Magnetic moments of Mn2CoMoO6 (R3)

The starting structure is that of Mn2FeWO6 (R3), with Fe replaced by Co, and W replaced by Mo.

Method
VASP relaxed the atoms and the lattice in PBE+U, with PBE PAW potentials (O, Mn_pv, Co, Mo_pv), a 520 eV cutoff, Gaussian smearing of 0.05 eV, U = 3.9 eV on Mn d, U = 3.32 eV on Co d, U = 4.38 eV on Mo d and 5×5×5 k-points along the computed cell's own vectors. r2SCAN was run once at that geometry, with no U, from the same starting spins. The spins are collinear and spin–orbit coupling is left out, so no moment has an orbital part. An atom's moment is the part within a sphere round it, so the atoms' moments needn't add up to the cell's. In a test, such moments on V to Ni lay typically 0.2 to 0.4 μB from measured ordered moments. In a test, a search of spin orders like the one below ended with antiparallel spins for three in four known antiferromagnets, and with parallel ones for seven in eight ferromagnets.

Computing times, on virtual CPUs of a shared server
Method | k-points | Work | Runs | Total CPU time
PBE+U (VASP) | 5×5×5 | 1 cell of 10 atoms, relaxed | 4 | 16 min
r2SCAN (VASP) | 5×5×5 | 1 cell of 10 atoms, fixed geometry | 1 | 12 min
A total includes any relaxation, mostly from another method's geometry, and further runs for band edges, spin states, other properties or references, whose cells and meshes can differ.

The PBE+U formation energy is against the pure elements, each relaxed by the same method but with no U on Mn, Co or Mo. It includes the fitted corrections of Wang et al. (2021) that the Materials Project uses: −0.687 eV for each O, −1.668 eV for each Mn, −1.638 eV for each Co and −3.202 eV for each Mo. In a test on known compounds, such values lay typically 0.05 eV per atom from measured enthalpies, and over 0.18 in one case of ten. It doesn't show whether the crystal is stable against other compounds.

Structure
The crystal is trigonal (R3). Its 10-atom cell in POSCAR format:
Mn2CoMoO6
1.0
2.6614 1.5366 4.6765
-2.6614 1.5366 4.6765
0 -3.0731 4.6765
O Mn Co Mo
6 2 1 1
Direct
0.7956 0.3698 0.1252
0.1252 0.7956 0.3698
0.3698 0.1252 0.7956
0.8941 0.2613 0.6533
0.6533 0.8941 0.2613
0.2613 0.6533 0.8941
0.2152 0.2152 0.2152
0.7219 0.7219 0.7219
0.4963 0.4963 0.4963
0.0036 0.0036 0.0036

Spin moments in μB, in the same order of atoms:
PBE+U: 0.06 0.06 0.06 0.03 0.03 0.03 4.59 4.60 2.72 0.34
r2SCAN: 0.11 0.11 0.11 0.06 0.06 0.06 4.46 4.50 2.69 0.34

Results
Property | Method and value
Net spin moment of the 10-atom cell | PBE+U gives 13.00 μB, r2SCAN gives 13.00 μB
Formation energy | PBE+U gives −1.874 eV/atom
Volume | PBE+U gives 11.47 Å³ per atom

In PBE+U the state given has parallel spins, and a gap at the computed k-points. Its spins started with sizes of 5 μB on Mn, 4 μB on Co and 1 μB on Mo. The crystal was first relaxed from a start with parallel spins, and two other patterns of signs were then tried at that geometry. The first state is the one given. The nearest other had antiparallel spins that don't cancel, with a net moment of 3.00 μB for this cell, and lay 234 meV per atom of Co or Mn above it. An order that wasn't tried may lie lower. The relaxation kept the symmetry of the atoms and their starting spins. Any distortions of under 0.02 Å were then averaged out.